Relaxed structures: TiSnS4

In TiSnS4, one Sn atom in 6 was replaced by Ga, In or Sb. All runs used one cell of 36 atoms, in which the atoms and the lattice relaxed.

Ga substituting for Sn in TiSnS4 (Imma), 1 in 6, relaxed in PBEsol:
{"group": "C2/m", "cell": {"a": 12.481, "b": 20.236, "c": 7.273, "beta": 125.19}, "sites": [["Ga", "2d", 0, 0.5, 0.5], ["S", "4i", 0.245, 0, 0.7234], ["S", "4i", 0.2457, 0, 0.2527], ["S", "8j", 0.0064, 0.4164, 0.2684], ["S", "8j", 0.0087, 0.2539, 0.2589], ["S", "8j", 0.0114, 0.0793, 0.2601], ["S", "8j", 0.2435, 0.332, 0.7346], ["S", "8j", 0.2451, 0.3348, 0.2635], ["Sn", "2b", 0, 0.5, 0], ["Sn", "4g", 0, 0.1664, 0], ["Sn", "4h", 0, 0.1658, 0.5], ["Ti", "4f", 0.25, 0.25, 0.5], ["Ti", "8j", 0.2436, 0.4178, 0.5066]]}

Ga substituting for Sn in TiSnS4 (Imma), 1 in 6, relaxed in r2SCAN:
{"group": "C2/m", "cell": {"a": 12.607, "b": 20.643, "c": 7.308, "beta": 125.02}, "sites": [["Ga", "2c", 0, 0, 0.5], ["S", "4i", 0.248, 0.5, 0.7271], ["S", "4i", 0.2487, 0.5, 0.2593], ["S", "8j", 0.0078, 0.0819, 0.2687], ["S", "8j", 0.0095, 0.248, 0.2596], ["S", "8j", 0.0112, 0.4186, 0.26], ["S", "8j", 0.2472, 0.1676, 0.7358], ["S", "8j", 0.2483, 0.1656, 0.2671], ["Sn", "2a", 0, 0, 0], ["Sn", "4g", 0, 0.3336, 0], ["Sn", "4h", 0, 0.3342, 0.5], ["Ti", "4f", 0.25, 0.25, 0.5], ["Ti", "8j", 0.244, 0.082, 0.5051]]}

In substituting for Sn in TiSnS4 (Imma), 1 in 6, relaxed in PBEsol:
{"group": "C2/m", "cell": {"a": 12.574, "b": 20.273, "c": 7.362, "beta": 125.48}, "sites": [["In", "2b", 0, 0.5, 0], ["S", "4i", 0.2341, 0, 0.7172], ["S", "4i", 0.2446, 0, 0.2637], ["S", "8j", 0.0095, 0.2541, 0.2618], ["S", "8j", 0.0099, 0.0808, 0.2584], ["S", "8j", 0.01, 0.4129, 0.2633], ["S", "8j", 0.2449, 0.333, 0.2597], ["S", "8j", 0.2472, 0.3336, 0.7296], ["Sn", "2d", 0, 0.5, 0.5], ["Sn", "4g", 0, 0.1677, 0], ["Sn", "4h", 0, 0.1663, 0.5], ["Ti", "4f", 0.25, 0.25, 0.5], ["Ti", "8j", 0.2468, 0.4179, 0.4909]]}

In substituting for Sn in TiSnS4 (Imma), 1 in 6, relaxed in r2SCAN:
{"group": "C2/m", "cell": {"a": 12.689, "b": 20.68, "c": 7.396, "beta": 125.23}, "sites": [["In", "2c", 0, 0, 0.5], ["S", "4i", 0.2376, 0.5, 0.2169], ["S", "4i", 0.2474, 0.5, 0.7655], ["S", "8j", 0.0095, 0.4171, 0.758], ["S", "8j", 0.0102, 0.2477, 0.7622], ["S", "8j", 0.0116, 0.0852, 0.7658], ["S", "8j", 0.2486, 0.1667, 0.7658], ["S", "8j", 0.2497, 0.3332, 0.7675], ["Sn", "2a", 0, 0, 0], ["Sn", "4g", 0, 0.3336, 0], ["Sn", "4h", 0, 0.3323, 0.5], ["Ti", "4e", 0.25, 0.25, 0], ["Ti", "8j", 0.2476, 0.0819, 0.9941]]}

Sb substituting for Sn in TiSnS4 (Imma), 1 in 6, relaxed in PBEsol:
{"group": "C2/m", "cell": {"a": 12.504, "b": 20.587, "c": 7.316, "beta": 125.54}, "sites": [["S", "4i", 0.2451, 0.5, 0.7602], ["S", "4i", 0.249, 0.5, 0.2319], ["S", "8j", 0.0082, 0.247, 0.7585], ["S", "8j", 0.009, 0.0871, 0.7604], ["S", "8j", 0.0094, 0.42, 0.7609], ["S", "8j", 0.2445, 0.1667, 0.7628], ["S", "8j", 0.2447, 0.167, 0.2299], ["Sb", "2c", 0, 0, 0.5], ["Sn", "2a", 0, 0, 0], ["Sn", "4g", 0, 0.3331, 0], ["Sn", "4h", 0, 0.3334, 0.5], ["Ti", "4e", 0.25, 0.25, 0], ["Ti", "8j", 0.2498, 0.4158, 0.996]]}

Sb substituting for Sn in TiSnS4 (Imma), 1 in 6, relaxed in r2SCAN:
{"group": "C2/m", "cell": {"a": 12.613, "b": 20.977, "c": 7.359, "beta": 125.38}, "sites": [["S", "4i", 0.2485, 0, 0.2656], ["S", "4i", 0.2489, 0.5, 0.267], ["S", "8j", 0.0085, 0.2509, 0.2598], ["S", "8j", 0.0093, 0.4149, 0.2615], ["S", "8j", 0.0095, 0.0821, 0.2608], ["S", "8j", 0.2471, 0.3333, 0.2668], ["S", "8j", 0.248, 0.3331, 0.7315], ["Sb", "2b", 0, 0.5, 0], ["Sn", "2d", 0, 0.5, 0.5], ["Sn", "4g", 0, 0.1667, 0], ["Sn", "4h", 0, 0.1667, 0.5], ["Ti", "4f", 0.25, 0.25, 0.5], ["Ti", "8j", 0.2499, 0.0841, 0.4969]]}
